Relaxed structures: Ga6P5As

In Ga6P5As, one Ga atom in 12 (site 3 of 4) was replaced by Al, Si or Pb. All runs used one cell of 24 atoms, in which the atoms and the lattice relaxed.

Al substituting for Ga (site 3 of 4) in Ga6P5As (R3), 1 in 12, relaxed in PBE (VASP):
24
Lattice="-6.7695 0 0 -3.3847 -5.8625 0 3.3847 -1.9542 12.8781" pbc="T T T"
Ga -6.769 -3.908 0.023
Ga -3.385 -5.863 0.052
P -7.892 -5.876 0.81
P -4.504 -3.897 0.81
P -1.143 -1.952 0.81
Ga -7.921 -5.921 3.203
Ga -4.451 -3.899 3.203
Ga -1.167 -1.905 3.203
P -3.385 -5.863 4.023
As -6.769 -3.908 4.025
P -3.385 -1.954 4.052
Al -3.385 -5.863 6.42
Ga 0 -3.908 6.491
Ga -3.385 -1.954 6.463
P -1.146 -5.861 7.247
P -4.506 -3.924 7.247
P -1.118 -1.94 7.247
Ga -1.167 -5.815 9.641
Ga -4.535 -3.965 9.641
Ga -1.068 -1.945 9.641
P -3.385 -5.863 10.492
P 0 -3.908 10.453
As -3.385 -1.954 10.465
Ga 0 -3.908 12.854

Si substituting for Ga (site 3 of 4) in Ga6P5As (R3), 1 in 12, relaxed in PBE (VASP):
24
Lattice="-6.7848 0 0 -3.3924 -5.8758 0 3.3924 -1.9586 12.7625" pbc="T T T"
Ga -3.392 -5.876 0.026
Ga -6.785 -3.917 0.076
P -7.926 -5.895 0.808
P -4.501 -3.917 0.808
P -1.142 -1.94 0.808
Ga -7.936 -5.939 3.196
Ga -4.459 -3.903 3.196
Ga -1.175 -1.91 3.196
As -6.785 -3.917 3.971
P -3.392 -1.959 4.012
P -3.392 -5.876 4.066
Si -3.392 -5.876 6.368
Ga 0 -3.917 6.415
Ga -3.392 -1.959 6.392
P -1.232 -5.872 7.148
P -4.476 -4.006 7.148
P -1.077 -1.873 7.148
Ga -1.199 -5.821 9.56
Ga -4.536 -4.004 9.56
Ga -1.049 -1.926 9.56
P 0 -3.917 10.326
As -3.392 -1.959 10.314
P -3.392 -5.876 10.43
Ga 0 -3.917 12.745

Pb substituting for Ga (site 3 of 4) in Ga6P5As (R3), 1 in 12, spin-polarized, relaxed in PBE (VASP):
24
Lattice="-6.8584 0 0 -3.4292 -5.9396 0 3.4292 -1.9799 13.0229" pbc="T T T"
Ga -3.429 -5.94 0.114
P -7.97 -5.943 0.788
P -4.585 -3.931 0.788
P -1.161 -2.005 0.788
Ga -7.989 -5.99 3.186
Ga -4.535 -3.924 3.186
Ga -1.193 -1.965 3.186
P -3.429 -5.94 3.816
As -6.858 -3.96 4.071
P -3.429 -1.98 4.074
Pb -3.429 -5.94 6.534
Ga -3.429 -1.98 6.506
Ga 0 -3.96 6.554
P -0.883 -5.943 7.429
P -4.699 -3.733 7.429
P -1.276 -2.203 7.429
Ga -1.129 -5.898 9.806
Ga -4.615 -3.968 9.806
Ga -1.114 -2.012 9.806
P -3.429 -5.94 10.539
P 0 -3.96 10.615
As -3.429 -1.98 10.665
Ga -3.429 -5.94 12.975
Ga 0 -3.96 13.005
